Relaxed structures: RhAlCu2

Biaxial strain was applied to RhAlCu2 in the (001) plane. Positive strain is tensile. Indices refer to the conventional cell of the ordered crystal (Pmm2). On the hexagonal axes of the simpler crystal in which Cu and Al aren't told apart, (001) is of the type {10-10}. The atoms and the rest of the lattice relaxed, so that the only stress is the imposed one.

RhAlCu2 (Pmm2), relaxed in optPBE-vdW (VASP):
{"group": "Pmm2", "cell": {"a": 2.776, "b": 8.3, "c": 4.659}, "sites": [["Al", "2g", 0, 0.2405, 0.9947], ["Cu", "1b", 0, 0.5, 0.3388], ["Cu", "1d", 0.5, 0.5, 0.8527], ["Cu", "2h", 0.5, 0.262, 0.5016], ["Rh", "1a", 0, 0, 0.649], ["Rh", "1c", 0.5, 0, 0.1669]]}

RhAlCu2 (Pmm2), relaxed in HSE06 (our DFT code):
{"group": "Pmm2", "cell": {"a": 2.737, "b": 8.28, "c": 4.603}, "sites": [["Al", "2g", 0, 0.2371, 0.993], ["Cu", "1b", 0, 0.5, 0.3408], ["Cu", "1d", 0.5, 0.5, 0.8544], ["Cu", "2h", 0.5, 0.2615, 0.5002], ["Rh", "1a", 0, 0, 0.6504], ["Rh", "1c", 0.5, 0, 0.168]]}

RhAlCu2 (Pmm2), -1% biaxial strain in the (001) plane, relaxed in r2SCAN (our DFT code):
{"group": "Pmm2", "cell": {"a": 2.703, "b": 8.133, "c": 4.62}, "sites": [["Al", "2g", 0, 0.2432, 0.9958], ["Cu", "1b", 0, 0.5, 0.3351], ["Cu", "1d", 0.5, 0.5, 0.8454], ["Cu", "2h", 0.5, 0.2626, 0.5019], ["Rh", "1a", 0, 0, 0.6528], ["Rh", "1c", 0.5, 0, 0.1712]]}

RhAlCu2 (Pmm2), -1% biaxial strain in the (001) plane, relaxed in PBEsol (our DFT code):
{"group": "Pmm2", "cell": {"a": 2.694, "b": 8.109, "c": 4.601}, "sites": [["Al", "2g", 0, 0.2442, 0.9966], ["Cu", "1b", 0, 0.5, 0.3364], ["Cu", "1d", 0.5, 0.5, 0.8437], ["Cu", "2h", 0.5, 0.2617, 0.502], ["Rh", "1a", 0, 0, 0.6525], ["Rh", "1c", 0.5, 0, 0.1701]]}

RhAlCu2 (Pmm2), -1% biaxial strain in the (001) plane, relaxed in optPBE-vdW (VASP):
{"group": "Pmm2", "cell": {"a": 2.749, "b": 8.217, "c": 4.703}, "sites": [["Al", "2g", 0, 0.241, 0.9952], ["Cu", "1b", 0, 0.5, 0.3314], ["Cu", "1d", 0.5, 0.5, 0.8478], ["Cu", "2h", 0.5, 0.2626, 0.5027], ["Rh", "1a", 0, 0, 0.6532], ["Rh", "1c", 0.5, 0, 0.1719]]}

RhAlCu2 (Pmm2), -1% biaxial strain in the (001) plane, relaxed in HSE06 (our DFT code):
{"group": "Pmm2", "cell": {"a": 2.71, "b": 8.198, "c": 4.639}, "sites": [["Al", "2g", 0, 0.2378, 0.9935], ["Cu", "1b", 0, 0.5, 0.3335], ["Cu", "1d", 0.5, 0.5, 0.8499], ["Cu", "2h", 0.5, 0.2621, 0.5015], ["Rh", "1a", 0, 0, 0.654], ["Rh", "1c", 0.5, 0, 0.1726]]}

RhAlCu2 (Pmm2), -2% biaxial strain in the (001) plane, relaxed in r2SCAN (our DFT code):
{"group": "Pmm2", "cell": {"a": 2.676, "b": 8.051, "c": 4.669}, "sites": [["Al", "2g", 0, 0.2435, 0.9966], ["Cu", "1b", 0, 0.5, 0.3266], ["Cu", "1d", 0.5, 0.5, 0.8393], ["Cu", "2h", 0.5, 0.2632, 0.503], ["Rh", "1a", 0, 0, 0.6579], ["Rh", "1c", 0.5, 0, 0.1769]]}

RhAlCu2 (Pmm2), -2% biaxial strain in the (001) plane, relaxed in PBEsol (our DFT code):
{"group": "Pmm2", "cell": {"a": 2.667, "b": 8.028, "c": 4.648}, "sites": [["Al", "2g", 0, 0.2446, 0.9972], ["Cu", "1b", 0, 0.5, 0.3288], ["Cu", "1d", 0.5, 0.5, 0.8381], ["Cu", "2h", 0.5, 0.2623, 0.503], ["Rh", "1a", 0, 0, 0.6573], ["Rh", "1c", 0.5, 0, 0.1755]]}

RhAlCu2 (Pmm2), -2% biaxial strain in the (001) plane, relaxed in optPBE-vdW (VASP):
{"group": "Pmm2", "cell": {"a": 2.721, "b": 8.134, "c": 4.753}, "sites": [["Al", "2g", 0, 0.2414, 0.9957], ["Cu", "1b", 0, 0.5, 0.3235], ["Cu", "1d", 0.5, 0.5, 0.8429], ["Cu", "2h", 0.5, 0.2634, 0.5038], ["Rh", "1a", 0, 0, 0.6575], ["Rh", "1c", 0.5, 0, 0.177]]}

RhAlCu2 (Pmm2), -2% biaxial strain in the (001) plane, relaxed in HSE06 (our DFT code):
{"group": "Pmm2", "cell": {"a": 2.682, "b": 8.115, "c": 4.683}, "sites": [["Al", "2g", 0, 0.2383, 0.9943], ["Cu", "1b", 0, 0.5, 0.3248], ["Cu", "1d", 0.5, 0.5, 0.8447], ["Cu", "2h", 0.5, 0.2629, 0.5029], ["Rh", "1a", 0, 0, 0.6582], ["Rh", "1c", 0.5, 0, 0.178]]}

RhAlCu2 (Pmm2), -3% biaxial strain in the (001) plane, relaxed in r2SCAN (our DFT code):
{"group": "Pmm2", "cell": {"a": 2.649, "b": 7.969, "c": 4.72}, "sites": [["Al", "2g", 0, 0.2437, 0.997], ["Cu", "1b", 0, 0.5, 0.319], ["Cu", "1d", 0.5, 0.5, 0.8346], ["Cu", "2h", 0.5, 0.264, 0.5039], ["Rh", "1a", 0, 0, 0.6625], ["Rh", "1c", 0.5, 0, 0.1822]]}

RhAlCu2 (Pmm2), -3% biaxial strain in the (001) plane, relaxed in PBEsol (our DFT code):
{"group": "Pmm2", "cell": {"a": 2.64, "b": 7.946, "c": 4.698}, "sites": [["Al", "2g", 0, 0.2449, 0.9975], ["Cu", "1b", 0, 0.5, 0.3218], ["Cu", "1d", 0.5, 0.5, 0.8337], ["Cu", "2h", 0.5, 0.263, 0.5037], ["Rh", "1a", 0, 0, 0.6616], ["Rh", "1c", 0.5, 0, 0.1806]]}

RhAlCu2 (Pmm2), -3% biaxial strain in the (001) plane, relaxed in optPBE-vdW (VASP):
{"group": "Pmm2", "cell": {"a": 2.693, "b": 8.051, "c": 4.808}, "sites": [["Al", "2g", 0, 0.2415, 0.9959], ["Cu", "1b", 0, 0.5, 0.316], ["Cu", "1d", 0.5, 0.5, 0.8391], ["Cu", "2h", 0.5, 0.2642, 0.5048], ["Rh", "1a", 0, 0, 0.6615], ["Rh", "1c", 0.5, 0, 0.182]]}

RhAlCu2 (Pmm2), -3% biaxial strain in the (001) plane, relaxed in HSE06 (our DFT code):
{"group": "Pmm2", "cell": {"a": 2.655, "b": 8.032, "c": 4.731}, "sites": [["Al", "2g", 0, 0.2387, 0.9949], ["Cu", "1b", 0, 0.5, 0.3167], ["Cu", "1d", 0.5, 0.5, 0.8402], ["Cu", "2h", 0.5, 0.2639, 0.5039], ["Rh", "1a", 0, 0, 0.6623], ["Rh", "1c", 0.5, 0, 0.1832]]}

RhAlCu2 (Pmm2), -3% biaxial strain in the (001) plane, other dimensions held, relaxed in r2SCAN (our DFT code):
{"group": "Pmm2", "cell": {"a": 2.649, "b": 7.969, "c": 4.578}, "sites": [["Al", "2g", 0, 0.2458, 0.997], ["Cu", "1b", 0, 0.5, 0.3307], ["Cu", "1d", 0.5, 0.5, 0.8409], ["Cu", "2h", 0.5, 0.2632, 0.5023], ["Rh", "1a", 0, 0, 0.6566], ["Rh", "1c", 0.5, 0, 0.1733]]}

RhAlCu2 (Pmm2), -3% biaxial strain in the (001) plane, other dimensions held, relaxed in PBEsol (our DFT code):
{"group": "Pmm2", "cell": {"a": 2.64, "b": 7.946, "c": 4.559}, "sites": [["Al", "2g", 0, 0.2467, 0.9975], ["Cu", "1b", 0, 0.5, 0.3322], ["Cu", "1d", 0.5, 0.5, 0.8398], ["Cu", "2h", 0.5, 0.2624, 0.5023], ["Rh", "1a", 0, 0, 0.6562], ["Rh", "1c", 0.5, 0, 0.1721]]}

RhAlCu2 (Pmm2), -3% biaxial strain in the (001) plane, other dimensions held, relaxed in optPBE-vdW (VASP):
{"group": "Pmm2", "cell": {"a": 2.693, "b": 8.051, "c": 4.659}, "sites": [["Al", "2g", 0, 0.244, 0.9963], ["Cu", "1b", 0, 0.5, 0.3278], ["Cu", "1d", 0.5, 0.5, 0.8436], ["Cu", "2h", 0.5, 0.2632, 0.5029], ["Rh", "1a", 0, 0, 0.6567], ["Rh", "1c", 0.5, 0, 0.1735]]}

RhAlCu2 (Pmm2), -3% biaxial strain in the (001) plane, other dimensions held, relaxed in HSE06 (our DFT code):
{"group": "Pmm2", "cell": {"a": 2.655, "b": 8.032, "c": 4.603}, "sites": [["Al", "2g", 0, 0.241, 0.9949], ["Cu", "1b", 0, 0.5, 0.3282], ["Cu", "1d", 0.5, 0.5, 0.8449], ["Cu", "2h", 0.5, 0.263, 0.5021], ["Rh", "1a", 0, 0, 0.658], ["Rh", "1c", 0.5, 0, 0.1748]]}
